Relaxed structures: VO2

Superlattices of VO2 and WO2 were built with (100) interfaces. Each has n planes of V and then n of W, and n was varied. Each stands free: its atoms and lattice relaxed, so the two kinds of layer share one in-plane lattice. The two pure crystals are given unstrained, in the same structure.

VWO4 (Pmn21), 2 + 2 superlattice, spin-polarized, relaxed in r2SCAN:
{"group": "Pmn2_1", "cell": {"a": 2.851, "b": 9.914, "c": 4.866}, "sites": [["O", "2a", 0, 0.0248, 0.2905], ["O", "2a", 0, 0.2151, 0.6998], ["O", "2a", 0, 0.5261, 0.2293], ["O", "2a", 0, 0.7161, 0.7783], ["V", "2a", 0, 0.9004, 0.9996], ["W", "2a", 0, 0.3747, 0.5025]]}

VWO4 (Pmn21), 2 + 2 superlattice, spin-polarized, relaxed in PBEsol (doubtful):
{"group": "Pmn2_1", "cell": {"a": 2.79, "b": 9.72, "c": 4.938}, "sites": [["O", "2a", 0, 0.016, 0.3496], ["O", "2a", 0, 0.222, 0.7041], ["O", "2a", 0, 0.5216, 0.179], ["O", "2a", 0, 0.7372, 0.765], ["V", "2a", 0, 0.8986, 0.0529], ["W", "2a", 0, 0.3751, 0.4493]]}

VWO4 (P21/m), 4 + 4 superlattice, spin-polarized, relaxed in PBEsol (doubtful: the cells may differ in a second way, such as a distortion that only some of them made, so their differences needn't come from the stated change):
{"group": "P2_1/m", "cell": {"a": 4.977, "b": 2.834, "c": 18.789, "beta": 90.39}, "sites": [["O", "2e", 0.1228, 0.75, 0.3704], ["O", "2e", 0.1928, 0.75, 0.8603], ["O", "2e", 0.2029, 0.25, 0.2438], ["O", "2e", 0.2113, 0.25, 0.7348], ["O", "2e", 0.2151, 0.25, 0.9821], ["O", "2e", 0.2953, 0.25, 0.4897], ["O", "2e", 0.3129, 0.75, 0.1134], ["O", "2e", 0.3752, 0.75, 0.6146], ["V", "2e", 0.0839, 0.75, 0.6718], ["V", "2e", 0.4193, 0.75, 0.4333], ["W", "2e", 0.0396, 0.75, 0.1832], ["W", "2e", 0.4659, 0.75, 0.9454]]}

WO2 (Pnma), relaxed in r2SCAN:
{"group": "Pnma", "cell": {"a": 10.077, "b": 2.689, "c": 5.251}, "sites": [["O", "4c", 0.0015, 0.25, 0.79], ["O", "4c", 0.241, 0.75, 0.8759], ["W", "4c", 0.1362, 0.25, 0.0896]]}

WO2 (Pnma), relaxed in PBEsol:
{"group": "Pnma", "cell": {"a": 10.239, "b": 2.681, "c": 5.222}, "sites": [["O", "4c", 0.0127, 0.75, 0.2122], ["O", "4c", 0.2352, 0.75, 0.8221], ["W", "4c", 0.1368, 0.25, 0.0461]]}
